Relaxed structures: Ir5CoAl6

In Ir5CoAl6, every Ir atom was replaced by Rh or Pt. Each began in the structure of Ir5CoAl6, and the atoms and the lattice relaxed within its symmetry.

Ir5CoAl6 (Cmmm), spin-polarized, relaxed in r2SCAN:
{"group": "Cmmm", "cell": {"a": 4.212, "b": 12.639, "c": 5.932}, "sites": [["Al", "4l", 0, 0.5, 0.2417], ["Al", "8n", 0, 0.1635, 0.2453], ["Co", "2a", 0, 0, 0], ["Ir", "2d", 0, 0, 0.5], ["Ir", "4i", 0, 0.3338, 0], ["Ir", "4j", 0, 0.3329, 0.5]]}

Pt5CoAl6 (Cmmm), spin-polarized, unstable to distortion according to a learned potential, relaxed in r2SCAN (doubtful):
{"group": "Cmmm", "cell": {"a": 4.267, "b": 12.817, "c": 6.164}, "sites": [["Al", "4l", 0, 0.5, 0.2471], ["Al", "8n", 0, 0.1632, 0.246], ["Co", "2a", 0, 0, 0], ["Pt", "2d", 0, 0, 0.5], ["Pt", "4i", 0, 0.3371, 0], ["Pt", "4j", 0, 0.3277, 0.5]]}
